Orthorhombic Sb4N6O from first principles

Sb4N6O was derived from P4N6O (Pnnm) by replacing P by Sb.

HSE06: hybrid DFT (our DFT code), gave the structure
r2SCAN: meta-GGA DFT (our DFT code), relaxed for itself
MACE-MPA-0: machine-learned potential, relaxed for itself
r2SCAN+D4: meta-GGA DFT (our DFT code), relaxed for itself

Computing times, on virtual CPUs of a shared AMD EPYC server
Method | k-points | One run
HSE06 (our DFT code) | 3×3×3 | 93 s on 4 CPUs
r2SCAN (our DFT code) | 3×3×3 | 72 s on 1 CPU
r2SCAN+D4 (our DFT code) | 3×3×3 | 36 s on 1 CPU
rMGGAC (VASP) | 3×3×3 | not given
B1WC (VASP) | 2×2×2 | not given
MACE-MPA-0 | n/a | under 1 s on 1 CPU
One run is the wall time to compute the 22-atom cell from scratch, at fixed geometry with those k-points, plus any analysis of its bands, orbitals and charges, which differs between methods.

Spin-orbit coupling is left out of the properties listed below, though the crystal holds Sb.

Property | HSE06 | r2SCAN | MACE-MPA-0 | r2SCAN+D4
Band gap (eV) | 2.43 | 1.49 | n/a | 1.53
Formation energy (eV/atom) | 0.731 | 0.630 | 0.567 | 0.606
Volume per atom (Å³) | 21.33 | 21.35 | 22.96 | 21.09
Bulk modulus (GPa) | n/a | n/a | 60 | n/a
Harmonic-mean electron mass (m_e) | 0.281 | 0.282 | n/a | 0.290
Harmonic-mean hole mass (m_e) | n/a | 4.43 | n/a | 4.08
Mean electronic permittivity | n/a | n/a | n/a | 4.45
Shear modulus (GPa) | n/a | n/a | 15 | n/a

In HSE06 the gap is nearly direct.

At 0 K, PBEsol in our DFT code finds it unstable, with imaginary vibration at the zone centre (down to 49i cm⁻¹). In HSE06 it is unstable against its elements.

The crystal is orthorhombic, Pnnm (No. 58), with a = 7.027 Å, b = 8.109 Å, c = 8.236 Å. Its sites are N 4g (0.105, 0.131, 0), 8h (0.324, 0.350, 0.213); O 2c (0, 1/2, 0); Sb 4e (0, 0, 0.188), 4g (0.214, 0.354, 0).